Relaxed structures: Mg2CdZn2O5

In Mg2CdZn2O5, one Mg atom in 10 was replaced by Y, La or Au. All runs used one cell of 50 atoms, in which the atoms and the lattice relaxed.

Y substituting for Mg in Mg2CdZn2O5 (I-4m2), 1 in 10, relaxed in r2SCAN:
50
Lattice="3.3191 6.6328 0 6.6376 -3.3161 0 1.6593 -4.9745 -11.6911" pbc="T T T"
O 6.643 -4.84 -10.315
O 9.951 -1.792 -10.315
O 3.319 -4.974 -10.226
O 3.31 -1.722 -10.242
O 6.646 -1.594 -10.242
Mg 6.659 -3.223 -9.163
Mg 3.298 -0.093 -9.163
Mg 3.412 -3.341 -9.144
Mg 6.545 0.024 -9.144
Y 9.957 0 -9.147
O 8.297 -3.316 -8.051
O 1.793 -3.323 -7.965
O 5.034 -3.316 -8.034
O 4.923 0 -8.034
O 8.163 0.007 -7.965
Zn 4.978 -1.658 -6.92
Zn 8.253 -1.704 -6.879
Zn 1.703 -1.612 -6.879
Zn 5.005 1.604 -6.871
Zn 8.27 1.712 -6.871
O 6.648 -4.983 -5.861
O 3.309 1.667 -5.861
O 6.616 -1.668 -5.814
O 3.34 -1.648 -5.814
O 6.638 1.658 -5.794
Zn 3.319 -3.304 -4.707
Zn 6.632 -3.33 -4.719
Zn 3.325 0.014 -4.719
Zn 6.638 -0.012 -4.707
Zn 9.957 0 -4.735
O 1.659 0 -3.652
O 8.304 -0.002 -3.652
O 4.972 3.319 -3.652
O 4.982 -3.319 -3.639
O 4.975 0.003 -3.639
Mg 1.658 -1.66 -2.56
Mg 8.298 -1.656 -2.56
Mg 4.971 1.663 -2.557
Mg 8.304 1.653 -2.557
Mg 4.978 -1.658 -2.548
O 6.64 -1.666 -1.483
O 3.317 -1.65 -1.483
O 3.315 1.678 -1.487
O 6.638 1.658 -1.504
O 3.323 4.955 -1.487
Cd 0.051 -0.026 -0.065
Cd 3.268 0.026 -0.065
Cd 6.694 0.011 -0.074
Cd 6.582 3.306 -0.074
Cd 3.319 3.316 -0.017

Y substituting for Mg in Mg2CdZn2O5 (I-4m2), 1 in 10, relaxed in PBEsol:
50
Lattice="3.3222 6.6426 0 6.6442 -3.3213 0 1.661 -4.9819 -11.635" pbc="T T T"
O 6.649 -4.858 -10.272
O 9.962 -1.785 -10.272
O 3.322 -4.982 -10.188
O 3.314 -1.72 -10.204
O 6.652 -1.601 -10.204
Mg 3.41 -3.343 -9.105
Mg 6.664 -3.233 -9.122
Mg 3.303 -0.088 -9.122
Mg 6.556 0.022 -9.105
Y 9.966 0 -9.11
O 5.036 -3.321 -7.993
O 8.305 -3.321 -8.01
O 4.931 -0.001 -7.993
O 1.784 -3.327 -7.931
O 8.182 0.006 -7.931
Zn 4.983 -1.661 -6.888
Zn 8.266 -1.706 -6.849
Zn 1.701 -1.615 -6.849
Zn 5.007 1.609 -6.842
Zn 8.281 1.713 -6.842
O 6.654 -4.99 -5.83
O 3.341 -1.652 -5.788
O 6.625 -1.669 -5.788
O 3.313 1.669 -5.83
O 6.644 1.661 -5.771
Zn 3.322 -3.31 -4.687
Zn 6.639 -3.334 -4.698
Zn 3.327 0.013 -4.698
Zn 6.645 -0.011 -4.687
Zn 9.966 0 -4.711
O 4.986 -3.324 -3.624
O 1.661 0 -3.636
O 4.98 0.002 -3.624
O 8.311 -0.002 -3.635
O 4.977 3.324 -3.635
Mg 1.661 -1.662 -2.542
Mg 4.983 -1.661 -2.532
Mg 8.305 -1.659 -2.542
Mg 4.977 1.665 -2.54
Mg 8.312 1.657 -2.54
O 3.321 -1.652 -1.461
O 6.645 -1.669 -1.461
O 3.318 1.679 -1.467
O 6.644 1.661 -1.482
O 3.326 4.963 -1.467
Cd 0.051 -0.026 -0.062
Cd 3.271 0.026 -0.062
Cd 6.698 0.01 -0.07
Cd 6.59 3.311 -0.07
Cd 3.322 3.321 -0.016

La substituting for Mg in Mg2CdZn2O5 (I-4m2), 1 in 10, relaxed in r2SCAN:
50
Lattice="3.3262 6.6525 0 6.6529 -3.3265 0 1.6634 -4.9895 -11.7145" pbc="T T T"
O 6.664 -4.734 -10.424
O 9.968 -1.919 -10.424
O 3.314 -1.773 -10.263
O 6.665 -1.554 -10.263
O 3.327 -4.99 -10.241
Mg 6.688 -3.186 -9.19
Mg 3.292 -0.141 -9.19
La 9.979 0 -9.191
Mg 3.461 -3.369 -9.147
Mg 6.518 0.042 -9.147
O 8.316 -3.327 -8.062
O 5.08 -3.329 -8.037
O 4.899 0.003 -8.037
O 1.89 -3.337 -7.914
O 8.09 0.011 -7.914
Zn 4.99 -1.663 -6.922
Zn 8.252 -1.716 -6.87
Zn 1.727 -1.61 -6.87
Zn 5.029 1.601 -6.855
Zn 8.277 1.725 -6.855
O 6.669 -5.002 -5.875
O 3.31 1.675 -5.875
O 6.619 -1.682 -5.803
O 3.361 -1.644 -5.803
O 6.653 1.663 -5.767
Zn 3.329 -3.306 -4.704
Zn 6.646 -3.35 -4.722
Zn 3.334 0.023 -4.722
Zn 6.65 -0.02 -4.704
Zn 9.979 0 -4.747
O 1.663 0 -3.659
O 8.325 -0.007 -3.664
O 4.98 3.333 -3.664
O 4.997 -3.329 -3.64
O 4.982 0.002 -3.64
Mg 1.665 -1.666 -2.572
Mg 4.99 -1.663 -2.552
Mg 8.315 -1.66 -2.572
Mg 4.978 1.672 -2.574
Mg 8.328 1.654 -2.574
O 3.323 -1.651 -1.489
O 6.657 -1.675 -1.489
O 3.318 1.698 -1.505
O 6.653 1.663 -1.538
O 3.334 4.954 -1.505
Cd 0.071 -0.045 -0.09
Cd 3.256 0.045 -0.09
Cd 6.733 0.024 -0.104
Cd 6.572 3.302 -0.104
Cd 3.326 3.326 -0.017

La substituting for Mg in Mg2CdZn2O5 (I-4m2), 1 in 10, relaxed in PBEsol:
50
Lattice="3.328 6.6596 0 6.6565 -3.33 0 1.6642 -4.9948 -11.6654" pbc="T T T"
O 6.666 -4.754 -10.383
O 9.975 -1.907 -10.383
O 3.328 -4.995 -10.212
O 3.317 -1.769 -10.234
O 6.668 -1.562 -10.234
Mg 6.689 -3.195 -9.154
Mg 3.295 -0.135 -9.154
La 9.985 0 -9.159
Mg 3.458 -3.37 -9.115
Mg 6.527 0.04 -9.115
O 5.078 -3.332 -8.001
O 8.321 -3.33 -8.026
O 4.906 0.002 -8.001
O 1.877 -3.34 -7.888
O 8.107 0.009 -7.888
Zn 4.992 -1.665 -6.893
Zn 8.262 -1.717 -6.845
Zn 1.723 -1.613 -6.845
Zn 5.028 1.605 -6.831
Zn 8.284 1.724 -6.831
O 6.671 -5.006 -5.847
O 6.625 -1.683 -5.782
O 3.359 -1.648 -5.782
O 3.314 1.676 -5.847
O 6.656 1.665 -5.749
Zn 6.65 -3.351 -4.703
Zn 3.331 -3.311 -4.687
Zn 3.335 0.021 -4.703
Zn 6.654 -0.019 -4.687
Zn 9.985 0 -4.726
O 4.999 -3.331 -3.627
O 1.664 0 -3.644
O 4.985 0.001 -3.627
O 8.329 -0.006 -3.649
O 4.984 3.336 -3.649
Mg 1.667 -1.668 -2.556
Mg 8.318 -1.662 -2.556
Mg 4.98 1.673 -2.558
Mg 8.332 1.656 -2.558
Mg 4.992 -1.665 -2.536
O 3.326 -1.653 -1.466
O 6.659 -1.677 -1.466
O 3.32 1.699 -1.486
O 6.656 1.665 -1.517
O 3.336 4.96 -1.486
Cd 0.069 -0.045 -0.087
Cd 3.259 0.045 -0.087
Cd 6.733 0.024 -0.099
Cd 6.58 3.306 -0.099
Cd 3.328 3.33 -0.018

Au substituting for Mg in Mg2CdZn2O5 (I-4m2), 1 in 10, spin-polarized, relaxed in r2SCAN:
50
Lattice="3.301 6.6753 0 6.6038 -3.3386 0 1.6514 -5.0069 -11.5423" pbc="T T T"
Cd 4.953 -1.669 -11.538
O 3.302 -5.007 -10.123
O 6.618 -4.683 -10.145
O 9.892 -1.995 -10.145
O 3.315 -1.726 -10.089
O 6.59 -1.613 -10.089
Au 6.604 -6.676 -9.718
Mg 3.322 -3.373 -9.027
Mg 6.584 0.034 -9.027
Mg 6.613 -3.197 -8.918
Mg 3.293 -0.142 -8.918
O 1.721 -3.348 -7.906
O 4.946 -3.319 -7.896
O 8.255 -3.339 -7.86
O 4.959 -0.02 -7.896
O 8.184 0.009 -7.906
Zn 4.937 1.675 -6.864
Zn 8.269 1.661 -6.864
Zn 1.613 -1.709 -6.849
Zn 4.953 -1.669 -6.793
Zn 8.293 -1.63 -6.849
O 6.603 1.668 -5.758
O 6.592 -5.01 -5.733
O 3.281 -1.671 -5.74
O 6.624 -1.668 -5.74
O 3.313 1.671 -5.733
Zn 3.303 -3.348 -4.684
Zn 6.611 -3.337 -4.679
Zn 3.294 -0.002 -4.679
Zn 6.603 0.009 -4.684
Zn 9.905 -0.001 -4.667
O 4.955 -3.335 -3.579
O 1.651 0 -3.566
O 4.95 -0.004 -3.579
O 8.25 0.004 -3.573
O 4.957 3.332 -3.573
Mg 1.651 -1.675 -2.521
Mg 4.953 -1.669 -2.517
Mg 8.255 -1.664 -2.521
Mg 4.95 1.663 -2.519
Mg 8.257 1.673 -2.519
O 3.302 -1.674 -1.43
O 6.604 -1.665 -1.43
O 3.299 1.68 -1.432
O 6.603 1.668 -1.438
O 3.304 4.995 -1.432
Cd 0.022 -0.008 -0.031
Cd 3.28 0.007 -0.031
Cd 6.668 0.012 -0.018
Cd 6.539 3.324 -0.018

Au substituting for Mg in Mg2CdZn2O5 (I-4m2), 1 in 10, spin-polarized, relaxed in PBEsol:
50
Lattice="3.3034 6.6767 0 6.6087 -3.3393 0 1.6526 -5.008 -11.5032" pbc="T T T"
Cd 4.956 -1.67 -11.499
O 3.305 -5.008 -10.1
O 6.622 -4.694 -10.106
O 9.9 -1.985 -10.106
O 3.318 -1.718 -10.064
O 6.595 -1.622 -10.064
Au 6.609 -6.678 -9.699
Mg 3.314 -3.372 -9.004
Mg 6.599 0.032 -9.004
Mg 6.615 -3.2 -8.882
Mg 3.298 -0.14 -8.882
O 1.702 -3.348 -7.887
O 4.941 -3.321 -7.866
O 4.972 -0.019 -7.866
O 8.21 0.009 -7.887
O 8.261 -3.339 -7.823
Zn 1.612 -1.714 -6.827
Zn 4.956 -1.67 -6.77
Zn 8.3 -1.626 -6.827
Zn 4.942 1.679 -6.845
Zn 8.275 1.658 -6.845
O 6.595 -5.011 -5.715
O 3.282 -1.673 -5.722
O 6.63 -1.667 -5.722
O 3.317 1.672 -5.715
O 6.608 1.669 -5.743
Zn 3.305 -3.35 -4.669
Zn 6.616 -3.338 -4.665
Zn 3.297 -0.002 -4.665
Zn 6.608 0.01 -4.669
Zn 9.912 -0.001 -4.652
O 4.958 -3.337 -3.572
O 1.652 0 -3.561
O 4.954 -0.003 -3.572
O 8.256 0.005 -3.564
O 4.96 3.332 -3.564
Mg 1.649 -1.675 -2.508
Mg 4.956 -1.67 -2.507
Mg 8.263 -1.665 -2.508
Mg 4.955 1.663 -2.502
Mg 8.262 1.674 -2.502
O 3.304 -1.675 -1.422
O 6.609 -1.664 -1.422
O 3.302 1.676 -1.414
O 6.608 1.669 -1.416
O 3.305 5 -1.414
Cd 0.018 0 -0.028
Cd 3.287 0 -0.028
Cd 6.666 0.005 -0.014
Cd 6.55 3.332 -0.014
